Relaxed structures: Al3InGa2N6

One point defect at a time was put into Al3InGa2N6: N vacancy (site 4 of 6); Ga vacancy (site 2 of 2). The perfect cell has 36 atoms. Its lattice was held, and the atoms relaxed.

A neutral N vacancy (site 4 of 6) in Al3InGa2N6 (P1), 36-atom cell, spin-polarized, relaxed in PBE:
35
Lattice="0.0044 5.5925 5.2233 4.8438 2.8009 -5.2242 -4.8451 2.7966 -5.2277" pbc="T T T"
N -1.515 4.772 -8.553
N 3.193 3.71 -5.919
N 0.009 3.804 -5.889
N -1.662 6.498 -5.915
N 0.004 9.381 -5.85
N 1.667 6.5 -5.666
N -3.171 3.697 -5.635
Al 1.622 4.619 -5.24
Al -1.574 4.68 -5.235
Ga -0.041 7.475 -5.24
N 1.658 4.466 -3.341
N -1.441 4.755 -3.328
N -3.186 7.328 -3.325
N -0.152 7.508 -3.274
N 1.696 10.079 -3.332
N 4.678 4.719 -3.243
In -3.203 3.725 -2.643
Ga 0.036 3.683 -2.611
Al 3.223 3.709 -2.613
Al -1.622 6.527 -2.645
In 1.635 6.514 -2.648
Ga -0.011 9.336 -2.64
N -1.686 6.473 -0.739
N 0.005 3.777 -0.621
N 1.657 6.508 -0.46
Ga -0.022 1.874 0.01
Al 1.628 4.63 0.006
Al -1.577 4.696 -0.02
Al -3.202 7.416 -0.016
Ga -0.084 7.485 -0.007
Al 3.26 7.484 0.005
N -1.45 4.798 1.882
Ga 0.029 3.749 2.614
Al -1.626 6.491 2.626
In 1.449 6.634 2.57

A neutral Ga vacancy (site 2 of 2) in Al3InGa2N6 (P1), 36-atom cell, spin-polarized, relaxed in PBE:
35
Lattice="0.0044 5.5925 5.2233 4.8438 2.8009 -5.2242 -4.8451 2.7966 -5.2277" pbc="T T T"
N -1.497 4.778 -8.546
N -0.175 7.523 -8.237
N 2.982 3.578 -6
N 0.016 3.775 -5.864
N -1.669 6.497 -5.915
N -0.002 9.383 -5.855
N -2.935 3.562 -5.721
N 1.66 6.5 -5.702
Ga -0.037 7.473 -5.253
Al 1.631 4.634 -5.231
Al -1.536 4.712 -5.223
N 1.653 4.498 -3.344
N -1.477 4.801 -3.342
N -3.186 7.299 -3.323
N -0.159 7.51 -3.275
N 1.64 10.069 -3.348
N -0.183 1.925 -3.249
In -3.202 3.713 -2.707
Al 3.178 3.702 -2.619
Ga 0.001 3.753 -2.631
Al -1.619 6.528 -2.627
In 1.631 6.521 -2.622
Ga -0.004 9.332 -2.623
N 0.014 4.033 -0.717
N -1.647 6.489 -0.708
N 1.66 6.504 -0.435
Al 1.646 4.63 0.02
Al -1.605 4.685 -0.01
Al -3.214 7.365 -0.005
Ga -0.042 7.473 -0.005
Al 3.266 7.486 0.016
N -1.49 4.777 1.872
Ga 0.003 3.782 2.593
Al -1.641 6.507 2.584
In 1.598 6.538 2.63
